Nb2NiAs (P21/m)

The starting structure is a calculated one from the Alexandria database (agm002226730).

r2SCAN: meta-GGA DFT, gave the structure
HSE06: hybrid DFT, relaxed for itself
PBEsol: plane-wave DFT, relaxed for itself

Computing times, on virtual CPUs of a shared AMD EPYC server
Method | k-points | One run
r2SCAN | 7×10×5 | 92 s on 1 CPU
PBEsol | 7×10×5 | 55 s on 1 CPU
r2SCAN (second run) | 7×10×5 | 51 s on 1 CPU
HSE06 | 6×8×4 | 68 s on 4 CPUs
HISS | 6×8×4 | 69 s on 4 CPUs
PBEsol+DMFT (w2dynamics) | 10×8×6 | not given
One run is the wall time to compute the 8-atom cell from scratch, at fixed geometry with those k-points, plus any analysis of its bands, orbitals and charges, which differs between methods. DMFT's k-points and times are for primitive cells, which can have fewer atoms, and one run covers its bands and all the iterations of its loop.

The properties listed below are for a state with no moment on Ni. HSE06 tends to make a metal's bands too wide and its moments too large, so a GGA is often nearer to measurement. The density of states is a broadened average over interpolated bands, and can be 20% or more from the value at the Fermi level itself.

Property | Method and value
Formation energy (eV/atom) | r2SCAN gives −0.547, HSE06 gives −0.599, PBEsol gives −0.535
Volume per atom (Å³) | r2SCAN gives 15.37, HSE06 gives 15.14, PBEsol gives 15.08
Bulk modulus (GPa) | r2SCAN gives 206, HSE06 gives 216, PBEsol gives 211
Density of states at E_F (states/eV per atom) | r2SCAN gives 0.59, HSE06 gives 0.43, PBEsol gives 0.63
Shear modulus (GPa) | r2SCAN gives 94, HSE06 gives 101, PBEsol gives 95
Debye temperature from elasticity (K) | r2SCAN gives 442, HSE06 gives 457, PBEsol gives 443

It has no band gap in r2SCAN, and the states at the Fermi level are mainly Nb d and Ni d. It has none in HSE06 or HISS either. The machine-learned potential PET-OMat-S disagrees on the shear modulus, giving 66 GPa. Dynamical mean-field theory (PBEsol+DMFT in w2dynamics; U = 3 eV and J = 0.48 eV on Nb d; U = 8.5 eV and J = 0.93 eV on Ni d; a static U of 2 eV on As p) describes the paramagnet at 600 K. Such results depend on U and J, and some true Mott insulators stay metals. The paramagnet is a Fermi liquid. It has a mass enhancement of 1.2 and no large unscreened d moment.

At 0 K, PBEsol finds no imaginary vibration at the zone centre.

The crystal is monoclinic (P21/m). Its primitive cell in POSCAR format:
Nb2NiAs
1.0
5.1174 0 -0.0074
0 3.6081 0
-2.4019 0 6.6632
Ni As Nb
2 2 4
Direct
0.6517 0.75 0.2865
0.3483 0.25 0.7135
0.6452 0.75 0.7839
0.3548 0.25 0.2161
0.1906 0.75 0.4286
0.8094 0.25 0.5714
0.1944 0.75 0.9204
0.8056 0.25 0.0796